Relaxed structures: SnS2

In SnS2, a fraction x of the Sn atoms was replaced by Hf. Every composition used one cell of 12 atoms with 4 of these sites, and the atoms and the lattice relaxed.

SnS2 (Pbcn), relaxed in rSCAN (VASP):
{"group": "Pbcn", "cell": {"a": 5.833, "b": 7.225, "c": 6.365}, "sites": [["S", "8d", 0.2493, 0.3994, 0.5691], ["Sn", "4c", 0, 0.1459, 0.75]]}

SnS2 (Pbcn), relaxed in MS-B86bl (VASP):
{"group": "Pbcn", "cell": {"a": 5.895, "b": 7.265, "c": 6.426}, "sites": [["S", "8d", 0.2484, 0.101, 0.0691], ["Sn", "4c", 0, 0.1446, 0.75]]}

HfSn3S8 (P2), relaxed in PBEsol (our DFT code):
{"group": "P2", "cell": {"a": 5.777, "b": 7.179, "c": 6.347, "beta": 90.71}, "sites": [["Hf", "1a", 0, 0.8504, 0], ["S", "2e", 0.2401, 0.4052, 0.6832], ["S", "2e", 0.2435, 0.8975, 0.684], ["S", "2e", 0.2509, 0.0943, 0.1808], ["S", "2e", 0.2572, 0.6067, 0.1698], ["Sn", "1b", 0, 0.1515, 0.5], ["Sn", "1c", 0.5, 0.343, 0], ["Sn", "1d", 0.5, 0.6474, 0.5]]}

HfSn3S8 (P2), relaxed in MS-B86bl (VASP):
{"group": "P2", "cell": {"a": 5.865, "b": 7.24, "c": 6.409, "beta": 90.49}, "sites": [["Hf", "1a", 0, 0.8525, 0], ["S", "2e", 0.2389, 0.8942, 0.682], ["S", "2e", 0.2444, 0.099, 0.1781], ["S", "2e", 0.2488, 0.3997, 0.6801], ["S", "2e", 0.2593, 0.6084, 0.172], ["Sn", "1b", 0, 0.149, 0.5], ["Sn", "1c", 0.5, 0.3491, 0], ["Sn", "1d", 0.5, 0.6469, 0.5]]}

HfSn3S8 (P2), relaxed in HSE06 (VASP):
{"group": "P2", "cell": {"a": 5.788, "b": 7.185, "c": 6.345, "beta": 90.48}, "sites": [["Hf", "1a", 0, 0.8512, 0], ["S", "2e", 0.2419, 0.8956, 0.681], ["S", "2e", 0.246, 0.0998, 0.1784], ["S", "2e", 0.2472, 0.3998, 0.6808], ["S", "2e", 0.2599, 0.6078, 0.1726], ["Sn", "1b", 0, 0.1495, 0.5], ["Sn", "1c", 0.5, 0.3463, 0], ["Sn", "1d", 0.5, 0.6469, 0.5]]}

HfSnS4 (Pnc2), relaxed in PBEsol (our DFT code):
{"group": "Pnc2", "cell": {"a": 6.306, "b": 5.788, "c": 7.165}, "sites": [["Hf", "2a", 0, 0, 0.1607], ["S", "4c", 0.1683, 0.7397, 0.3973], ["S", "4c", 0.3161, 0.2464, 0.0994], ["Sn", "2b", 0.5, 0, 0.8459]]}

HfSnS4 (Pnc2), relaxed in rSCAN (VASP):
{"group": "Pnc2", "cell": {"a": 6.346, "b": 5.796, "c": 7.195}, "sites": [["Hf", "2a", 0, 0, 0.1555], ["S", "4c", 0.1689, 0.7391, 0.3933], ["S", "4c", 0.3192, 0.2443, 0.104], ["Sn", "2b", 0.5, 0, 0.8499]]}

HfSnS4 (Pnc2), relaxed in MS-B86bl (VASP):
{"group": "Pnc2", "cell": {"a": 6.377, "b": 5.862, "c": 7.229}, "sites": [["Hf", "2a", 0, 0, 0.1573], ["S", "4c", 0.1681, 0.7364, 0.3932], ["S", "4c", 0.3185, 0.2418, 0.1033], ["Sn", "2b", 0.5, 0, 0.8496]]}

HfSnS4 (Pnc2), relaxed in HSE06 (VASP):
{"group": "Pnc2", "cell": {"a": 6.326, "b": 5.801, "c": 7.17}, "sites": [["Hf", "2a", 0, 0, 0.1587], ["S", "4c", 0.1702, 0.7368, 0.3943], ["S", "4c", 0.3194, 0.2438, 0.1026], ["Sn", "2b", 0.5, 0, 0.8475]]}

Hf3SnS8 (P2), relaxed in PBEsol (our DFT code):
{"group": "P2", "cell": {"a": 5.695, "b": 7.179, "c": 6.32, "beta": 90.59}, "sites": [["Hf", "1a", 0, 0.8681, 0], ["Hf", "1b", 0, 0.1258, 0.5], ["Hf", "1c", 0.5, 0.3642, 0], ["S", "2e", 0.246, 0.1153, 0.1764], ["S", "2e", 0.2484, 0.6116, 0.1655], ["S", "2e", 0.2493, 0.3836, 0.6769], ["S", "2e", 0.254, 0.8933, 0.6812], ["Sn", "1d", 0.5, 0.6344, 0.5]]}

Hf3SnS8 (P2), relaxed in MS-B86bl (VASP):
{"group": "P2", "cell": {"a": 5.807, "b": 7.233, "c": 6.387, "beta": 90.57}, "sites": [["Hf", "1a", 0, 0.8665, 0], ["Hf", "1b", 0, 0.1276, 0.5], ["Hf", "1c", 0.5, 0.3632, 0], ["S", "2e", 0.2382, 0.1167, 0.1747], ["S", "2e", 0.2449, 0.8903, 0.6787], ["S", "2e", 0.2563, 0.6138, 0.1663], ["S", "2e", 0.2568, 0.3828, 0.676], ["Sn", "1d", 0.5, 0.6355, 0.5]]}

Hf3SnS8 (P2), relaxed in HSE06 (VASP):
{"group": "P2", "cell": {"a": 5.748, "b": 7.182, "c": 6.346, "beta": 90.5}, "sites": [["Hf", "1a", 0, 0.8639, 0], ["Hf", "1b", 0, 0.1302, 0.5], ["Hf", "1c", 0.5, 0.3607, 0], ["S", "2e", 0.2406, 0.1148, 0.1748], ["S", "2e", 0.2475, 0.891, 0.6782], ["S", "2e", 0.2546, 0.3856, 0.6759], ["S", "2e", 0.2558, 0.6129, 0.1685], ["Sn", "1d", 0.5, 0.6366, 0.5]]}

HfS2 (Pbcn), relaxed in r2SCAN (our DFT code) (doubtful):
{"group": "Pbcn", "cell": {"a": 5.743, "b": 7.224, "c": 6.36}, "sites": [["Hf", "4c", 0, 0.1256, 0.75], ["S", "8d", 0.2441, 0.1189, 0.0776]]}

HfS2 (Pbcn), relaxed in PBEsol (our DFT code):
{"group": "Pbcn", "cell": {"a": 5.661, "b": 7.19, "c": 6.291}, "sites": [["Hf", "4c", 0, 0.1214, 0.75], ["S", "8d", 0.2499, 0.119, 0.0766]]}

HfS2 (Pbcn), relaxed in rSCAN (VASP):
{"group": "Pbcn", "cell": {"a": 5.721, "b": 7.2, "c": 6.339}, "sites": [["Hf", "4c", 0, 0.1257, 0.75], ["S", "8d", 0.2442, 0.1188, 0.0776]]}

HfS2 (Pbcn), relaxed in MS-B86bl (VASP):
{"group": "Pbcn", "cell": {"a": 5.786, "b": 7.24, "c": 6.371}, "sites": [["Hf", "4c", 0, 0.1212, 0.75], ["S", "8d", 0.2409, 0.1211, 0.0773]]}

HfS2 (Pbcn), relaxed in HSE06 (VASP):
{"group": "Pbcn", "cell": {"a": 5.73, "b": 7.189, "c": 6.341}, "sites": [["Hf", "4c", 0, 0.1253, 0.75], ["S", "8d", 0.2436, 0.1185, 0.0771]]}
